CsLiS2 (P3m1)

This crystal was built from NaLiS2 (P3m1; itself made from NaS by substitution) by rearranging the Li and Na atoms into a pattern of space group P3m1, then replacing Na by Cs.

Method
VASP relaxed the cell in PBE, with PBE PAW potentials (Li_sv, S, Cs_sv), a 520 eV cutoff, Gaussian smearing of 0.02 eV. That geometry also served for the hybrid HSE06@PBE (GPAW).

Computing times, on virtual CPUs of a shared server
Method | k-points | One run
PBE (VASP) | 7×7×1 | not given
mBJ (VASP) | 7×7×1 | not given
HSE06@PBE (GPAW) | 4×4×1 | 2.1 min on 4 CPUs
One run is the wall time to compute the 16-atom cell from scratch, at fixed geometry with those k-points, plus any analysis of its bands, orbitals and charges, which differs between methods.

A machine-learned potential finds that this structure, once disturbed, distorts and gains at least 156 meV per atom. The HSE06@PBE k-mesh misses a band edge, which was reached by a step of 0.11 eV along the PBE bands. The formation energy's elemental references include the S8 molecule.

Structure
The crystal is trigonal (P3m1). Its primitive cell in POSCAR format:
CsLiS2
1.0
2.4355 -4.2183 0
2.4355 4.2183 0
0 0 24.2145
Li Cs S
4 4 8
Direct
0 0 0.2512
0.3333 0.6667 0.343
0.3333 0.6667 0.8842
0.6667 0.3333 0.6159
0 0 0.7503
0 0 0.0185
0 0 0.4821
0.6667 0.3333 0.1558
0.6667 0.3333 0.3051
0.6667 0.3333 0.8413
0.3333 0.6667 0.1105
0.3333 0.6667 0.5732
0.3333 0.6667 0.201
0.3333 0.6667 0.6611
0.6667 0.3333 0.3932
0.6667 0.3333 0.9293

Properties
Property | PBE | HSE06@PBE
Band gap (eV) | 1.04 | 1.99
Formation energy (eV/atom) | −0.720 | n/a
Volume per atom (Å³) | 31.10 | n/a
Harmonic-mean electron mass (m_e) | 0.569 | n/a

In PBE the gap is indirect; the valence edge is mainly S p; the conduction edge is mainly S p and S s. mBJ in the program VASP disagrees on the band gap, giving 2.49 eV.

Stability
At 0 K, the machine-learned potential SevenNet-0+D3(BJ) finds it unstable, with imaginary vibration at the zone centre (down to 138i cm⁻¹).